Crystal record: Sr2RhCoSi2 (P-4m2)

The starting structure is a calculated one from the Open Quantum Materials Database.

How was it computed?
We optimised the atoms and lattice with plane-wave r2SCAN in VASP, keeping the symmetry. We then ran the hybrid HSE06 (VASP) on the result. For comparison we relaxed it with PBEsol (VASP) and the machine-learned potential PET-OMat-S.

Computing times, on virtual CPUs of a shared Intel Xeon server
Method | k-points | One run
r2SCAN (VASP) | 9×9×4 | not given
r2SCAN (GPAW) | 9×9×4 | 2.7 min on 6 CPUs
PBEsol (VASP) | 9×9×4 | not given
revTPSS (VASP) | 9×9×4 | not given
TM (VASP) | 9×9×4 | not given
HSE06 (VASP) | 8×8×4 | not given
PET-OMat-S | n/a | under 1 s on 1 CPU
PBEsol+DMFT (w2dynamics) | 10×10×4 | not given
One run is the wall time to compute the 6-atom cell from scratch, at fixed geometry with those k-points, plus any analysis of its bands, orbitals and charges, which differs between methods. HSE06 (VASP) takes its exact exchange from every second k-point along each axis. DMFT's k-points and times are for primitive cells, which can have fewer atoms, and one run covers its bands and all the iterations of its loop.

The properties listed below are for a state with no moment on Co. HSE06 tends to make a metal's bands too wide and its moments too large, so a GGA is often nearer to measurement. The density of states is a broadened average over interpolated bands, and can be 20% or more from the value at the Fermi level itself.

Where are the atoms?
The crystal is tetragonal (P-4m2). Its primitive cell in extended XYZ format, in Å:
6
Lattice="-3.9844 0 0 0 -3.9844 0 0 0 9.0706" pbc="T T T"
Si 0 -1.992 7.888
Si -1.992 0 1.183
Co 0 0 0
Sr 0 -1.992 2.736
Sr -1.992 0 6.335
Rh -1.992 -1.992 0

What does the calculation predict?
Property | Method and value
Formation energy (eV/atom) | r2SCAN gives −0.628, PBEsol gives −0.642, PET-OMat-S gives −0.612
Volume per atom (Å³) | r2SCAN gives 24.00, PBEsol gives 22.78, PET-OMat-S gives 24.14
Density of states at E_F (states/eV per atom) | r2SCAN gives 0.48, HSE06 gives 0.36, PBEsol gives 0.53

It has no band gap in r2SCAN. It has none in HSE06 either. Dynamical mean-field theory (PBEsol+DMFT in w2dynamics; U = 7.3 eV and J = 0.88 eV on Co d; U = 4.5 eV and J = 0.67 eV on Rh d) describes the paramagnet at 600 K. Such results depend on U and J. The paramagnet is a Fermi liquid. It has a mass enhancement of 1.1 and no large unscreened d moment.

What is known of its stability?
At 0 K, PET-OMat-S finds almost no stiffness against one strain.